Relaxed structures from a DFT study of H on O's site in MgO (Fm-3m)

They can include metastable forms and reference structures, such as a clean host or a free molecule. Learned potentials proposed many of the starting structures, and made any amorphous part.

A periodic cell (HMg39O38, charge +1), relaxed in r2SCAN:
78
Lattice="-6.306 4.204 6.306 -6.306 -6.306 4.204 6.306 4.204 6.306" pbc="T T T"
O -2.1 -2.102 2.106
Mg -2.111 -0.005 2.102
O 0.023 0.026 2.102
Mg -4.202 -4.202 4.109
Mg -6.306 -6.304 4.204
O -4.204 -2.124 4.229
Mg -2.1 -2.101 4.202
Mg -4.204 0.013 4.195
O -2.101 0.002 4.204
Mg 0.001 0.002 4.202
O -4.203 2.11 4.207
Mg -2.111 2.106 4.212
O 0.023 2.105 4.179
Mg 2.102 2.105 4.298
Mg -6.4 -4.201 6.306
H -4.204 -4.201 6.307
O -6.283 -2.122 6.303
O -2.122 -2.122 6.302
Mg -4.203 -2.005 6.305
Mg -6.312 0.013 6.304
O -4.203 0.02 6.303
Mg -2.093 0.012 6.303
O 0.001 0.005 6.298
O -6.306 2.11 6.306
Mg -4.203 2.103 6.299
O -2.099 2.11 6.306
Mg -0.006 2.106 6.314
O 2.103 2.107 6.322
O -8.407 -2.099 8.405
Mg -6.305 -2.101 8.406
O -4.202 -2.126 8.383
Mg -2.099 -2.099 8.405
Mg -8.399 0 8.397
O -6.307 -0.004 8.405
Mg -4.203 0.003 8.411
O -2.1 -0.002 8.405
Mg -0.007 0 8.398
Mg -6.312 2.095 8.408
O -4.203 2.087 8.409
Mg -2.094 2.096 8.408
O -0.001 2.103 8.413
Mg 2.103 2.108 8.405
Mg -4.202 4.112 8.405
O -2.123 4.231 8.409
Mg 0.012 4.199 8.409
O 2.103 4.201 8.412
O -10.509 -2.073 10.531
Mg -8.405 -2.1 10.508
O -6.306 -2.101 10.51
Mg -4.203 -2.091 10.518
O -2.1 -2.101 10.509
O -8.429 0 10.532
Mg -6.294 0 10.499
O -4.203 -0.004 10.503
Mg -2.11 0 10.502
O 0.023 0.001 10.533
O -6.306 2.103 10.507
Mg -4.203 2.094 10.516
O -2.101 2.104 10.506
Mg 0 2.104 10.509
O -4.203 4.232 10.48
Mg -2.099 4.207 10.508
O 0.001 4.207 10.51
O -2.122 6.311 10.484
Mg 0.011 6.311 10.515
Mg -8.312 0.003 12.609
O -6.288 0.002 12.609
Mg -4.202 0.002 12.61
O -2.117 0.003 12.612
Mg -6.294 2.112 12.609
O -4.202 2.11 12.604
Mg -2.111 2.113 12.608
Mg -4.202 4.201 12.611
O -2.1 4.209 12.605
Mg -2.094 6.31 12.619
O -6.305 2.106 14.713
Mg -4.203 2.096 14.702
O -4.203 4.204 14.695

A periodic cell (HMg39O38, charge -1), relaxed in r2SCAN:
78
Lattice="-6.306 4.204 6.306 -6.306 -6.306 4.204 6.306 4.204 6.306" pbc="T T T"
O -2.127 -2.122 2.103
O -0.08 -0.075 2.09
Mg -2.12 -0.012 2.09
Mg -4.248 -4.25 4.211
O -4.201 -2.1 4.198
Mg -2.096 -2.098 4.199
Mg -4.201 -0.01 4.197
O -2.107 0.02 4.18
Mg 0.004 0.004 4.183
O -4.203 2.079 4.18
Mg -2.098 2.102 4.19
O -0.001 2.107 4.21
Mg 2.112 2.108 4.214
O -1.984 -1.982 6.219
O -4.212 4.123 6.225
Mg -6.298 -4.249 6.26
O -6.308 -2.1 6.307
Mg -4.197 -2.087 6.311
Mg -6.312 -0.009 6.307
O -4.207 -0.003 6.3
Mg -2.086 0.016 6.288
O 0.026 0.026 6.296
O -6.29 2.078 6.32
Mg -4.205 2.083 6.295
O -2.099 2.097 6.299
Mg 0.002 2.108 6.304
O 2.102 2.101 6.309
Mg -2.122 4.202 6.311
O -0.025 4.204 6.328
O 4.181 4.19 6.295
Mg 6.284 4.19 6.284
H -3.384 -3.353 7.155
Mg -2.169 -2.166 8.34
O -8.41 -2.11 8.403
Mg -6.312 -2.097 8.415
Mg -8.422 -0.01 8.417
O -6.33 0.014 8.412
Mg -4.218 0.016 8.419
O -2.126 0.003 8.383
Mg -0.028 -0.018 8.386
Mg -6.318 2.089 8.405
O -4.204 2.1 8.403
Mg -2.108 2.101 8.405
O -0.003 2.099 8.4
Mg 2.093 2.085 8.41
Mg -4.248 4.211 8.364
O -2.096 4.195 8.413
Mg -0.008 4.197 8.414
O 2.093 4.198 8.402
O -4.291 -1.982 8.527
O -0.08 -0.011 10.429
Mg -4.219 -2.092 10.524
O -8.403 -0.001 10.511
Mg -6.31 0 10.512
O -4.212 0.025 10.534
Mg -2.123 -0.017 10.482
O -6.286 2.1 10.493
Mg -4.202 2.111 10.505
O -2.107 2.1 10.507
Mg 0.002 2.077 10.508
O -4.199 4.2 10.519
Mg -2.095 4.196 10.516
O 0.019 4.175 10.509
Mg 0.013 6.291 10.521
O -1.988 6.218 10.626
Mg -8.399 0.006 12.623
O -6.306 -0.005 12.612
Mg -4.207 -0.001 12.608
O -2.107 -0.004 12.599
Mg -6.293 2.116 12.596
O -4.202 2.1 12.612
Mg -2.096 2.09 12.608
Mg -4.2 4.206 12.612
O -2.106 4.177 12.633
Mg -2.09 6.292 12.627
O -6.317 2.087 14.692
Mg -4.214 2.086 14.698
O -4.216 4.191 14.711

A periodic cell (HMg80O79, charge +1), relaxed in r2SCAN:
160
Lattice="-4.204 8.408 8.408 -8.408 8.408 -4.204 -4.204 -8.408 8.408" pbc="T T T"
O -4.202 4.201 -2.099
Mg -8.415 6.292 -2.103
O -6.306 6.288 -2.102
O -8.384 8.432 -2.101
Mg -0.002 -0.002 0
O -4.209 2.102 0.002
Mg -2.117 2.102 -0.006
Mg -8.409 4.202 -0.004
O -6.309 4.201 0.002
Mg -4.208 4.202 0.002
O -8.404 6.31 -0.004
Mg -6.306 6.292 0.008
O -10.504 8.411 -0.004
Mg -8.407 8.407 0.002
Mg -6.308 0 2.102
O -4.209 -0.002 2.103
Mg -2.116 -0.007 2.102
O -10.51 2.102 2.085
Mg -8.402 2.102 2.087
O -6.313 2.102 2.107
Mg -4.212 2.102 2.102
O -2.118 2.102 2.103
Mg -10.51 4.211 2.087
O -8.414 4.201 2.104
Mg -6.308 4.204 2.102
O -4.209 4.206 2.103
O -10.508 6.303 2.105
Mg -8.408 6.306 2.102
O -6.308 6.309 2.1
Mg -10.507 8.408 2.102
O -8.402 8.411 2.099
Mg -6.305 8.4 2.116
O -10.503 10.51 2.097
Mg -8.414 10.51 2.117
Mg -10.507 12.612 2.102
Mg -10.511 2.102 4.103
Mg -6.306 -2.101 4.205
O -4.204 -2.102 4.204
Mg -2.102 -2.102 4.203
O -10.511 0.023 4.228
Mg -8.409 -0.001 4.202
O -6.312 0.003 4.208
Mg -4.204 -0.001 4.204
O -12.588 2.102 4.23
O -8.434 2.102 4.228
Mg -6.295 2.102 4.196
O -4.204 2.102 4.204
Mg -2.113 2.102 4.211
O -10.511 4.181 4.228
Mg -8.408 4.206 4.202
O -6.312 4.201 4.208
Mg -4.204 4.205 4.204
O -12.608 6.302 4.208
Mg -10.509 6.321 4.197
O -8.411 6.303 4.208
Mg -6.306 6.306 4.205
O -4.204 6.306 4.204
Mg -12.608 8.41 4.202
O -10.506 8.411 4.202
Mg -8.406 8.41 4.208
O -6.305 8.406 4.21
O -12.607 10.51 4.201
Mg -10.507 10.51 4.206
O -8.405 10.51 4.209
Mg -12.608 12.61 4.202
O -10.506 12.609 4.202
O -12.608 14.718 4.208
Mg -6.305 -4.204 6.309
O -4.2 -4.207 6.312
Mg -8.4 -2.116 6.306
O -6.308 -2.099 6.308
Mg -4.202 -2.102 6.306
Mg -10.51 -0.103 6.306
O -8.432 0.024 6.304
Mg -6.291 -0.007 6.306
O -4.198 -0.001 6.305
Mg -12.713 2.102 6.307
H -10.51 2.102 6.306
Mg -8.306 2.102 6.306
O -6.289 2.102 6.305
Mg -4.196 2.102 6.306
O -12.587 4.18 6.307
O -8.432 4.18 6.305
Mg -6.291 4.212 6.306
O -4.198 4.206 6.305
Mg -10.51 4.307 6.306
Mg -12.619 6.321 6.306
O -10.51 6.324 6.306
Mg -8.4 6.321 6.306
O -6.308 6.303 6.309
Mg -4.202 6.306 6.306
O -12.614 8.411 6.302
Mg -10.51 8.417 6.306
O -8.406 8.411 6.309
Mg -6.305 8.408 6.309
Mg -12.61 10.51 6.304
O -10.51 10.51 6.306
Mg -8.409 10.51 6.308
O -12.614 12.609 6.302
Mg -10.51 12.603 6.306
O -6.303 -4.207 8.414
Mg -4.206 -4.202 8.409
O -8.412 -2.098 8.404
Mg -6.306 -2.102 8.408
O -10.508 0.024 8.384
Mg -8.406 -0.001 8.407
O -6.308 0.003 8.402
O -12.586 2.102 8.384
O -8.431 2.102 8.382
Mg -6.291 2.102 8.414
O -14.708 4.201 8.404
Mg -12.611 4.206 8.41
O -10.508 4.181 8.384
Mg -8.406 4.205 8.407
O -6.308 4.201 8.402
O -12.608 6.303 8.404
Mg -10.51 6.321 8.415
O -8.412 6.302 8.404
Mg -6.306 6.306 8.408
Mg -12.613 8.41 8.404
O -10.513 8.411 8.41
Mg -8.412 8.41 8.41
O -6.303 8.411 8.414
O -12.614 10.51 8.403
Mg -10.512 10.51 8.406
Mg -10.509 2.102 8.51
Mg -6.32 -4.197 10.51
Mg -8.409 -2.102 10.51
O -6.303 -2.105 10.508
O -8.412 0.003 10.504
Mg -6.306 0 10.507
O -10.509 2.102 10.526
Mg -8.4 2.102 10.521
O -6.31 2.102 10.503
O -12.606 4.201 10.507
Mg -10.509 4.212 10.524
O -8.412 4.201 10.504
Mg -6.306 4.204 10.507
O -14.712 6.309 10.513
Mg -12.612 6.306 10.51
O -10.512 6.303 10.507
Mg -8.409 6.306 10.51
O -6.303 6.309 10.508
Mg -14.714 8.401 10.496
O -12.618 8.411 10.512
Mg -6.306 -2.102 12.611
Mg -8.408 -0.001 12.612
O -6.307 -0.001 12.607
Mg -10.51 2.102 12.62
O -8.408 2.102 12.612
Mg -6.305 2.102 12.604
Mg -12.61 4.202 12.616
O -10.509 4.206 12.617
Mg -8.408 4.205 12.612
O -6.307 4.206 12.607
Mg -14.713 6.292 12.605
O -12.616 6.31 12.616
O -8.404 0.003 14.72
O -10.505 2.102 14.721
Mg -8.415 2.102 14.703

A periodic cell (HMg80O79, charge -1), relaxed in r2SCAN:
160
Lattice="-4.204 8.408 8.408 -8.408 8.408 -4.204 -4.204 -8.408 8.408" pbc="T T T"
Mg -8.429 6.289 -2.111
O -6.316 6.298 -2.107
O -8.486 8.332 -2.111
O -4.212 2.1 -0.009
Mg -2.118 2.095 -0.017
Mg -8.415 4.202 -0.002
O -6.308 4.2 -0.006
Mg -4.207 4.204 -0.006
O -8.415 6.295 0
Mg -6.312 6.309 -0.009
Mg -8.41 8.408 -0.021
Mg -6.312 0.004 2.11
O -4.211 -0.001 2.099
Mg -2.121 -0.018 2.091
O -10.514 2.1 2.096
Mg -8.413 2.101 2.108
O -6.303 2.101 2.096
Mg -4.204 2.098 2.097
O -2.111 2.095 2.092
Mg -10.513 4.2 2.105
O -8.408 4.203 2.094
Mg -6.306 4.202 2.095
O -4.201 4.198 2.09
O -10.515 6.307 2.094
Mg -8.411 6.309 2.092
O -6.308 6.299 2.094
Mg -10.513 8.406 2.093
O -8.416 8.41 2.092
Mg -6.308 8.405 2.097
O -10.522 10.505 2.099
Mg -8.415 10.512 2.095
Mg -10.518 12.606 2.097
O -10.519 -0.075 4.131
Mg -6.314 -2.095 4.209
O -4.211 -2.104 4.205
Mg -2.11 -2.108 4.197
Mg -8.426 0.002 4.207
O -6.307 0.005 4.21
Mg -4.209 -0.005 4.201
O -2.115 -0.005 4.203
Mg -10.549 2.063 4.212
O -8.396 2.105 4.196
Mg -6.307 2.104 4.204
O -4.204 2.097 4.197
Mg -2.101 2.096 4.193
Mg -12.609 4.187 4.204
O -10.509 4.216 4.195
Mg -8.4 4.213 4.198
O -6.281 4.204 4.175
Mg -4.202 4.199 4.193
O -2.109 4.197 4.196
Mg -10.508 6.305 4.199
O -8.408 6.332 4.173
Mg -6.307 6.304 4.196
O -4.203 6.297 4.197
O -10.515 8.409 4.198
Mg -8.412 8.409 4.191
O -6.313 8.409 4.194
O -12.61 10.504 4.204
Mg -10.518 10.508 4.198
O -8.421 10.508 4.198
O -10.523 12.604 4.205
O -8.288 4.324 6.217
Mg -6.311 -4.207 6.302
O -4.209 -4.201 6.296
Mg -8.417 -2.098 6.304
O -6.308 -2.108 6.305
Mg -4.206 -2.107 6.305
Mg -10.552 0.007 6.265
O -8.398 -0.009 6.308
Mg -6.308 -0.002 6.31
O -4.205 -0.004 6.304
Mg -12.605 2.062 6.264
Mg -8.394 2.108 6.312
O -6.299 2.098 6.304
Mg -4.21 2.097 6.301
O -12.62 4.214 6.304
Mg -10.503 4.22 6.313
Mg -6.291 4.219 6.295
O -4.203 4.197 6.299
Mg -12.613 6.304 6.306
O -10.514 6.315 6.301
Mg -8.394 6.322 6.294
O -6.282 6.333 6.294
Mg -4.206 6.306 6.3
O -12.609 8.408 6.305
Mg -10.514 8.404 6.302
O -8.416 8.412 6.296
Mg -6.307 8.409 6.297
Mg -12.612 10.508 6.311
O -10.515 10.509 6.303
Mg -8.417 10.507 6.296
O -12.618 12.605 6.305
Mg -10.518 12.613 6.303
O -8.418 12.609 6.303
H -9.661 2.944 7.147
O -4.28 -6.312 8.332
Mg -8.477 4.139 8.344
O -6.316 -4.203 8.4
O -8.411 -2.109 8.406
Mg -6.303 -2.109 8.406
O -4.202 -2.107 8.404
O -10.512 -0.009 8.417
Mg -8.402 -0.005 8.416
O -6.281 -0.027 8.411
Mg -4.203 -0.009 8.406
O -12.624 2.102 8.416
Mg -10.505 2.109 8.422
Mg -6.291 2.09 8.424
Mg -12.618 4.212 8.414
O -6.308 4.195 8.404
Mg -4.216 4.199 8.404
O -12.639 6.332 8.407
Mg -10.523 6.325 8.425
O -8.419 6.308 8.403
Mg -6.326 6.289 8.399
O -4.218 6.285 8.396
Mg -12.618 8.41 8.409
O -10.514 8.416 8.406
Mg -8.414 8.399 8.403
O -6.328 8.398 8.393
Mg -4.216 8.398 8.398
Mg -14.712 10.509 8.413
O -12.607 10.51 8.413
Mg -10.513 10.508 8.408
O -8.289 2.013 8.528
O -10.602 4.33 8.533
Mg -6.301 -4.213 10.503
Mg -8.41 -2.109 10.507
O -6.309 -2.108 10.507
O -8.408 -0.027 10.533
Mg -6.306 -0.005 10.51
O -10.518 2.098 10.516
Mg -8.395 2.091 10.526
O -6.277 2.096 10.542
O -12.643 4.203 10.534
Mg -10.524 4.222 10.528
O -8.418 4.197 10.517
Mg -6.327 4.194 10.498
O -14.723 6.286 10.491
Mg -12.62 6.307 10.511
O -10.518 6.339 10.543
Mg -8.422 6.289 10.498
O -6.333 6.282 10.507
Mg -14.72 8.396 10.497
O -12.612 8.412 10.504
Mg -6.31 -2.106 12.605
Mg -8.413 -0.009 12.609
O -6.31 -0.001 12.611
Mg -10.52 2.101 12.601
O -8.413 2.099 12.612
Mg -12.623 4.204 12.612
O -10.519 4.204 12.616
Mg -8.413 4.205 12.608
O -6.31 4.2 12.614
Mg -14.724 6.291 12.599
O -12.615 6.298 12.616
O -8.416 -0.005 14.694
O -10.536 2.101 14.688
Mg -8.421 2.098 14.698

A periodic cell (HMg39O38, charge +1), relaxed in HSE06:
78
Lattice="-6.306 4.204 6.306 -6.306 -6.306 4.204 6.306 4.204 6.306" pbc="T T T"
O -2.098 -2.102 2.109
Mg -2.11 -0.006 2.104
O 0.025 0.026 2.099
Mg -4.204 -4.205 4.1
O -4.202 -2.126 4.225
Mg -2.098 -2.097 4.207
Mg -4.202 0.013 4.199
O -2.102 0.005 4.203
Mg -0.001 0.003 4.199
O -4.204 2.114 4.208
Mg -2.11 2.108 4.208
O 0.025 2.105 4.178
Mg 2.103 2.107 4.303
Mg -6.412 -4.202 6.304
H -4.201 -4.201 6.3
O -6.281 -2.124 6.305
O -2.125 -2.125 6.306
Mg -4.203 -1.998 6.302
Mg -6.311 0.011 6.301
O -4.203 0.019 6.305
Mg -2.095 0.011 6.3
O -0.001 0.004 6.297
O -6.307 2.111 6.308
Mg -4.203 2.099 6.3
O -2.099 2.112 6.306
Mg -0.005 2.107 6.314
O 2.103 2.104 6.32
Mg 2.103 4.21 6.316
O -8.408 -2.098 8.405
Mg -6.308 -2.102 8.406
O -4.204 -2.122 8.381
Mg -2.1 -2.105 8.408
Mg -8.401 -0.001 8.398
O -6.307 -0.004 8.405
Mg -4.202 0.007 8.411
O -2.098 -0.006 8.403
Mg -0.004 -0.001 8.397
Mg -6.311 2.096 8.41
O -4.202 2.089 8.406
Mg -2.094 2.094 8.411
O 0 2.103 8.413
Mg 2.104 2.11 8.401
Mg -4.203 4.105 8.412
O -2.125 4.229 8.405
Mg 0.01 4.199 8.408
O 2.103 4.201 8.416
O -10.509 -2.077 10.536
Mg -8.404 -2.095 10.507
O -6.304 -2.1 10.509
O -2.102 -2.1 10.511
Mg -0.001 -2.096 10.508
O -8.432 0.005 10.534
Mg -6.296 0 10.502
O -4.203 -0.007 10.503
Mg -2.109 0 10.499
O 0.025 0.003 10.532
O -6.303 2.103 10.508
Mg -4.202 2.093 10.512
O -2.101 2.103 10.509
Mg 0 2.105 10.512
O -4.203 4.232 10.488
Mg -2.099 4.205 10.504
O 0.002 4.208 10.508
O -2.125 6.306 10.486
Mg 0.009 6.31 10.517
Mg -8.299 0.001 12.612
O -6.283 0.003 12.612
Mg -4.203 0.002 12.611
O -2.123 0.002 12.608
Mg -6.297 2.112 12.607
O -4.204 2.11 12.602
Mg -2.11 2.111 12.609
Mg -4.204 4.202 12.617
O -2.099 4.208 12.603
Mg -2.095 6.312 12.621
O -6.304 2.105 14.71
Mg -4.203 2.102 14.703
O -4.202 4.207 14.697

A periodic cell (HMg39O38, charge -1), relaxed in HSE06:
78
Lattice="-6.306 4.204 6.306 -6.306 -6.306 4.204 6.306 4.204 6.306" pbc="T T T"
O -2.127 -2.122 2.102
O -0.075 -0.071 2.09
Mg -2.119 -0.012 2.09
Mg -4.246 -4.249 4.212
O -4.202 -2.103 4.198
Mg -2.095 -2.097 4.196
Mg -4.204 -0.011 4.196
O -2.108 0.019 4.18
Mg 0.001 0.004 4.186
O -4.204 2.079 4.182
Mg -2.099 2.1 4.191
O -0.002 2.107 4.208
Mg 2.107 2.105 4.222
O -1.985 -1.983 6.213
O -4.211 4.129 6.231
Mg -6.299 -4.247 6.262
O -6.309 -2.1 6.306
Mg -4.2 -2.08 6.307
Mg -6.312 -0.007 6.305
O -4.208 -0.001 6.298
Mg -2.087 0.016 6.289
O 0.025 0.026 6.297
O -6.289 2.08 6.322
Mg -4.206 2.085 6.296
O -2.101 2.098 6.3
Mg 0.001 2.107 6.305
O 2.101 2.102 6.31
Mg -2.118 4.201 6.31
O -0.025 4.203 6.327
O 4.184 4.19 6.295
Mg 6.284 4.189 6.282
H -3.381 -3.362 7.138
Mg -2.169 -2.165 8.34
O -8.408 -2.112 8.404
Mg -6.313 -2.095 8.416
Mg -8.42 -0.011 8.414
O -6.33 0.014 8.41
Mg -4.218 0.017 8.419
O -2.126 0.002 8.384
Mg -0.028 -0.02 8.387
Mg -6.317 2.089 8.405
O -4.203 2.104 8.405
Mg -2.107 2.1 8.405
O -0.003 2.098 8.401
Mg 2.092 2.086 8.409
Mg -4.246 4.212 8.367
O -2.099 4.195 8.413
Mg -0.007 4.197 8.412
O 2.094 4.198 8.401
O -4.295 -1.982 8.525
O -0.074 -0.011 10.435
Mg -4.218 -2.09 10.522
O -8.405 -0.003 10.509
Mg -6.308 0 10.511
O -4.21 0.027 10.535
Mg -2.121 -0.016 10.481
O -6.286 2.101 10.492
Mg -4.203 2.111 10.507
O -2.107 2.102 10.508
Mg 0 2.079 10.507
O -4.202 4.202 10.519
Mg -2.096 4.194 10.517
O 0.017 4.172 10.507
Mg 0.012 6.289 10.521
O -1.989 6.213 10.624
Mg -8.393 0.002 12.618
O -6.305 -0.005 12.611
Mg -4.207 -0.001 12.608
O -2.105 -0.003 12.599
Mg -6.292 2.117 12.597
O -4.203 2.101 12.614
Mg -2.099 2.091 12.609
Mg -4.202 4.206 12.615
O -2.107 4.175 12.632
Mg -2.091 6.291 12.627
O -6.316 2.085 14.693
Mg -4.213 2.085 14.7
O -4.215 4.191 14.716

A periodic cell (HMg39O38, net moment 1 μB), relaxed in HSE06:
78
Lattice="-6.306 4.204 6.306 -6.306 -6.306 4.204 6.306 4.204 6.306" pbc="T T T"
O -2.102 -2.104 2.107
Mg -2.11 -0.005 2.102
O 0.019 0.023 2.102
Mg -4.203 -4.205 4.117
Mg -6.306 -6.304 4.203
O -4.203 -2.124 4.224
Mg -2.1 -2.099 4.204
Mg -4.203 0.011 4.195
O -2.101 0.003 4.203
Mg 0.001 0.001 4.2
O -4.203 2.109 4.204
Mg -2.109 2.107 4.209
O 0.025 2.105 4.179
Mg 2.103 2.108 4.288
Mg -6.392 -4.202 6.305
H -4.203 -4.201 6.304
O -6.286 -2.12 6.303
O -2.119 -2.12 6.303
Mg -4.202 -2.007 6.305
Mg -6.313 0.012 6.303
O -4.203 0.018 6.303
Mg -2.092 0.012 6.302
O 0.003 0.006 6.297
O -6.309 2.109 6.305
Mg -4.203 2.101 6.298
O -2.097 2.11 6.306
Mg -0.004 2.107 6.314
O 2.103 2.106 6.317
O -8.406 -2.099 8.406
Mg -6.306 -2.1 8.406
O -4.203 -2.118 8.389
Mg -2.099 -2.099 8.406
Mg -8.402 -0.001 8.398
O -6.309 -0.003 8.406
Mg -4.203 0.006 8.413
O -2.097 -0.002 8.406
Mg -0.004 0 8.398
Mg -6.313 2.095 8.409
O -4.203 2.088 8.407
Mg -2.093 2.096 8.409
O 0.001 2.102 8.414
Mg 2.103 2.107 8.403
Mg -4.203 4.114 8.405
O -2.12 4.228 8.408
Mg 0.01 4.2 8.409
O 2.103 4.2 8.411
O -10.509 -2.081 10.526
Mg -8.406 -2.099 10.509
O -6.306 -2.101 10.509
Mg -4.203 -2.093 10.517
O -2.1 -2.101 10.509
O -8.431 0.002 10.533
Mg -6.297 0 10.502
O -4.203 -0.003 10.507
Mg -2.109 0 10.503
O 0.024 0.002 10.533
O -6.305 2.103 10.508
Mg -4.203 2.095 10.515
O -2.101 2.104 10.508
Mg 0 2.105 10.51
O -4.202 4.231 10.486
Mg -2.1 4.206 10.507
O 0.001 4.207 10.509
O -2.124 6.309 10.485
Mg 0.01 6.311 10.515
Mg -8.319 0.003 12.611
O -6.289 0.002 12.61
Mg -4.203 0.002 12.61
O -2.116 0.003 12.611
Mg -6.296 2.112 12.609
O -4.202 2.11 12.605
Mg -2.109 2.112 12.609
Mg -4.202 4.203 12.613
O -2.101 4.21 12.604
Mg -2.095 6.311 12.619
O -6.306 2.105 14.712
Mg -4.203 2.097 14.703
O -4.203 4.205 14.7

A periodic cell (HMg39O38, charge +1), relaxed in DD-RSH-CAM:
78
Lattice="-6.306 4.204 6.306 -6.306 -6.306 4.204 6.306 4.204 6.306" pbc="T T T"
O -2.1 -2.103 2.107
Mg -2.113 -0.008 2.104
O 0.021 0.024 2.102
Mg -4.203 -4.204 4.093
Mg -6.305 -6.301 4.205
O -4.203 -2.124 4.223
Mg -2.101 -2.102 4.205
Mg -4.203 0.014 4.193
O -2.102 0.004 4.203
Mg 0.001 0.005 4.2
O -4.203 2.11 4.208
Mg -2.113 2.107 4.213
O 0.021 2.106 4.18
Mg 2.103 2.107 4.312
Mg -6.419 -4.202 6.304
H -4.203 -4.203 6.305
O -6.285 -2.121 6.303
O -2.12 -2.121 6.303
Mg -4.203 -1.991 6.302
Mg -6.314 0.013 6.301
O -4.203 0.016 6.302
Mg -2.091 0.013 6.301
O 0 0.006 6.298
O -6.306 2.11 6.308
Mg -4.203 2.097 6.299
O -2.1 2.11 6.308
Mg -0.008 2.108 6.316
O 2.103 2.107 6.319
O -8.408 -2.099 8.405
Mg -6.305 -2.102 8.404
O -4.203 -2.12 8.383
Mg -2.1 -2.103 8.404
Mg -8.398 -0.001 8.395
O -6.306 -0.004 8.403
Mg -4.203 0.01 8.412
O -2.1 -0.004 8.403
Mg -0.008 -0.001 8.395
Mg -6.314 2.093 8.41
O -4.203 2.09 8.409
Mg -2.091 2.093 8.41
O 0 2.101 8.412
Mg 2.103 2.11 8.399
Mg -4.203 4.097 8.409
O -2.121 4.228 8.408
Mg 0.013 4.196 8.409
O 2.103 4.201 8.412
O -10.509 -2.079 10.532
Mg -8.407 -2.097 10.511
O -6.304 -2.1 10.51
Mg -4.203 -2.09 10.52
O -2.102 -2.1 10.51
O -8.427 0.001 10.53
Mg -6.293 0 10.498
O -4.203 -0.003 10.503
Mg -2.113 -0.001 10.498
O 0.021 0.001 10.53
O -6.304 2.103 10.508
Mg -4.203 2.093 10.518
O -2.102 2.103 10.508
Mg 0.001 2.102 10.511
O -4.203 4.231 10.488
Mg -2.101 4.209 10.505
O 0.002 4.208 10.509
O -2.12 6.31 10.487
Mg 0.013 6.311 10.519
Mg -8.293 0.002 12.61
O -6.286 0.002 12.611
Mg -4.203 0.002 12.611
O -2.12 0.002 12.61
Mg -6.293 2.115 12.607
O -4.203 2.11 12.604
Mg -2.113 2.114 12.608
Mg -4.203 4.201 12.618
O -2.1 4.21 12.605
Mg -2.091 6.312 12.622
O -6.304 2.105 14.711
Mg -4.203 2.095 14.701
O -4.203 4.204 14.698

A periodic cell (HMg39O38, charge -1), relaxed in DD-RSH-CAM:
78
Lattice="-6.306 4.204 6.306 -6.306 -6.306 4.204 6.306 4.204 6.306" pbc="T T T"
O -2.129 -2.124 2.102
O -0.081 -0.077 2.091
Mg -2.12 -0.014 2.089
Mg -4.247 -4.252 4.193
O -4.203 -2.1 4.192
Mg -2.094 -2.096 4.197
Mg -4.204 -0.009 4.192
O -2.109 0.021 4.178
Mg 0.001 0.004 4.187
O -4.205 2.078 4.18
Mg -2.102 2.1 4.192
O -0.006 2.107 4.212
Mg 2.106 2.104 4.234
O -1.976 -1.972 6.208
O -4.21 4.121 6.226
Mg -6.32 -4.248 6.261
O -6.312 -2.095 6.305
Mg -4.201 -2.068 6.304
Mg -6.313 -0.005 6.305
O -4.208 0 6.296
Mg -2.085 0.018 6.287
O 0.027 0.029 6.298
O -6.288 2.079 6.324
Mg -4.206 2.082 6.294
O -2.102 2.097 6.301
Mg 0 2.107 6.307
O 2.101 2.101 6.31
Mg -2.117 4.199 6.31
O -0.025 4.203 6.329
O 4.183 4.19 6.296
H -3.375 -3.347 7.152
Mg -2.168 -2.166 8.339
O -8.408 -2.113 8.404
Mg -6.311 -2.094 8.418
Mg -8.418 -0.012 8.413
O -6.33 0.015 8.41
Mg -4.218 0.017 8.421
O -2.127 0.004 8.382
Mg -0.031 -0.02 8.386
Mg -6.319 2.088 8.406
O -4.203 2.1 8.405
Mg -2.106 2.098 8.406
O -0.002 2.097 8.401
Mg 2.093 2.087 8.405
Mg -4.247 4.192 8.367
O -2.094 4.192 8.413
Mg -0.005 4.195 8.411
O 2.094 4.199 8.398
O -4.299 -1.974 8.532
O -0.08 -0.011 10.429
Mg -4.218 -2.087 10.521
O -8.4 -0.003 10.506
Mg -6.307 0.001 10.51
O -4.21 0.029 10.537
Mg -2.122 -0.016 10.479
O -6.285 2.102 10.492
Mg -4.203 2.109 10.509
O -2.108 2.103 10.508
Mg -0.001 2.08 10.505
O -4.201 4.198 10.525
Mg -2.094 4.195 10.519
O 0.019 4.171 10.506
Mg 0.012 6.288 10.524
O -1.981 6.209 10.634
Mg -8.379 0.002 12.617
O -6.303 -0.006 12.611
Mg -4.208 -0.001 12.607
O -2.109 -0.002 12.6
Mg -6.292 2.12 12.597
O -4.204 2.1 12.616
Mg -2.101 2.093 12.61
Mg -4.202 4.204 12.618
O -2.108 4.175 12.634
Mg -2.089 6.29 12.628
Mg -0.024 8.391 12.587
O -6.314 2.085 14.693
Mg -4.213 2.082 14.7
O -4.214 4.19 14.713
